Relaxed structures: RuPtZnAl

One point defect at a time was put into RuPtZnAl: Al vacancy; Al-on-Ru antisite; Zn-on-Ru antisite. The perfect cell has 32 atoms. Its lattice was held, and the atoms relaxed.

A neutral Al vacancy in RuPtZnAl (F-43m), 32-atom cell, relaxed in r2SCAN:
{"group": "F-43m", "cell": {"a": 12.023}, "sites": [["Al", "4b", 0, 0, 0.5], ["Al", "24g", 0.0001, 0.25, 0.25], ["Pt", "16e", 0.1246, 0.1246, 0.3754], ["Pt", "16e", 0.1254, 0.1254, 0.8746], ["Ru", "16e", 0.124, 0.124, 0.124], ["Ru", "16e", 0.1242, 0.1242, 0.6242], ["Zn", "4c", 0.25, 0.25, 0.25], ["Zn", "4d", 0.25, 0.25, 0.75], ["Zn", "24f", 0, 0, 0.2462]]}

A neutral Al vacancy in RuPtZnAl (F-43m), 32-atom cell, relaxed in PBEsol:
{"group": "F-43m", "cell": {"a": 11.987}, "sites": [["Al", "4b", 0, 0, 0.5], ["Al", "24g", 0, 0.25, 0.25], ["Pt", "16e", 0.1247, 0.1247, 0.3753], ["Pt", "16e", 0.125, 0.125, 0.875], ["Ru", "16e", 0.1236, 0.1236, 0.1236], ["Ru", "16e", 0.1243, 0.1243, 0.6243], ["Zn", "4c", 0.25, 0.25, 0.25], ["Zn", "4d", 0.25, 0.25, 0.75], ["Zn", "24f", 0, 0, 0.2466]]}

A neutral Al vacancy in RuPtZnAl (F-43m), 32-atom cell, relaxed in r2SCAN+SOC:
{"group": "F-43m", "cell": {"a": 12.018}, "sites": [["Al", "4b", 0, 0, 0.5], ["Al", "24g", 0.0002, 0.25, 0.25], ["Pt", "16e", 0.1247, 0.1247, 0.3753], ["Pt", "16e", 0.1255, 0.1255, 0.8745], ["Ru", "16e", 0.1238, 0.1238, 0.1238], ["Ru", "16e", 0.1243, 0.1243, 0.6243], ["Zn", "4c", 0.25, 0.25, 0.25], ["Zn", "4d", 0.25, 0.25, 0.75], ["Zn", "24f", 0, 0, 0.2463]]}

A neutral Al-on-Ru antisite in RuPtZnAl (F-43m), 32-atom cell, relaxed in r2SCAN:
{"group": "F-43m", "cell": {"a": 12.023}, "sites": [["Al", "4a", 0, 0, 0], ["Al", "16e", 0.1245, 0.1245, 0.3755], ["Al", "16e", 0.1305, 0.1305, 0.8695], ["Pt", "4c", 0.25, 0.25, 0.25], ["Pt", "4d", 0.25, 0.25, 0.75], ["Pt", "24f", 0, 0, 0.2442], ["Ru", "4b", 0, 0, 0.5], ["Ru", "24g", 0.0002, 0.25, 0.25], ["Zn", "16e", 0.1237, 0.1237, 0.6237], ["Zn", "16e", 0.1274, 0.1274, 0.1274]]}

A neutral Al-on-Ru antisite in RuPtZnAl (F-43m), 32-atom cell, relaxed in PBEsol:
{"group": "F-43m", "cell": {"a": 11.987}, "sites": [["Al", "4a", 0, 0, 0], ["Al", "16e", 0.1245, 0.1245, 0.3755], ["Al", "16e", 0.1305, 0.1305, 0.8695], ["Pt", "4c", 0.25, 0.25, 0.25], ["Pt", "4d", 0.25, 0.25, 0.75], ["Pt", "24f", 0, 0, 0.2444], ["Ru", "4b", 0, 0, 0.5], ["Ru", "24g", 0.0003, 0.25, 0.25], ["Zn", "16e", 0.1238, 0.1238, 0.6238], ["Zn", "16e", 0.1273, 0.1273, 0.1273]]}

A neutral Al-on-Ru antisite in RuPtZnAl (F-43m), 32-atom cell, relaxed in r2SCAN+SOC:
{"group": "F-43m", "cell": {"a": 12.018}, "sites": [["Al", "4a", 0, 0, 0], ["Al", "16e", 0.1246, 0.1246, 0.3754], ["Al", "16e", 0.1305, 0.1305, 0.8695], ["Pt", "4c", 0.25, 0.25, 0.25], ["Pt", "4d", 0.25, 0.25, 0.75], ["Pt", "24f", 0, 0, 0.2443], ["Ru", "4b", 0, 0, 0.5], ["Ru", "24g", 0.0002, 0.25, 0.25], ["Zn", "16e", 0.1237, 0.1237, 0.6237], ["Zn", "16e", 0.1274, 0.1274, 0.1274]]}

A neutral Zn-on-Ru antisite in RuPtZnAl (F-43m), 32-atom cell, relaxed in r2SCAN:
{"group": "F-43m", "cell": {"a": 12.023}, "sites": [["Al", "16e", 0.1249, 0.1249, 0.3751], ["Al", "16e", 0.1292, 0.1292, 0.8708], ["Pt", "4c", 0.25, 0.25, 0.25], ["Pt", "4d", 0.25, 0.25, 0.75], ["Pt", "24f", 0, 0, 0.247], ["Ru", "4b", 0, 0, 0.5], ["Ru", "24g", 0.0001, 0.25, 0.25], ["Zn", "4a", 0, 0, 0], ["Zn", "16e", 0.1242, 0.1242, 0.6242], ["Zn", "16e", 0.1261, 0.1261, 0.1261]]}

A neutral Zn-on-Ru antisite in RuPtZnAl (F-43m), 32-atom cell, relaxed in PBEsol:
{"group": "F-43m", "cell": {"a": 11.987}, "sites": [["Al", "16e", 0.1249, 0.1249, 0.3751], ["Al", "16e", 0.129, 0.129, 0.871], ["Pt", "4c", 0.25, 0.25, 0.25], ["Pt", "4d", 0.25, 0.25, 0.75], ["Pt", "24f", 0, 0, 0.2472], ["Ru", "4b", 0, 0, 0.5], ["Ru", "24g", 0.0002, 0.25, 0.25], ["Zn", "4a", 0, 0, 0], ["Zn", "16e", 0.1243, 0.1243, 0.6243], ["Zn", "16e", 0.1259, 0.1259, 0.1259]]}

A neutral Zn-on-Ru antisite in RuPtZnAl (F-43m), 32-atom cell, relaxed in r2SCAN+SOC:
{"group": "F-43m", "cell": {"a": 12.018}, "sites": [["Al", "16e", 0.1249, 0.1249, 0.3751], ["Al", "16e", 0.1291, 0.1291, 0.8709], ["Pt", "4c", 0.25, 0.25, 0.25], ["Pt", "4d", 0.25, 0.25, 0.75], ["Pt", "24f", 0, 0, 0.2471], ["Ru", "4b", 0, 0, 0.5], ["Ru", "24g", 0.0001, 0.25, 0.25], ["Zn", "4a", 0, 0, 0], ["Zn", "16e", 0.1242, 0.1242, 0.6242], ["Zn", "16e", 0.126, 0.126, 0.126]]}
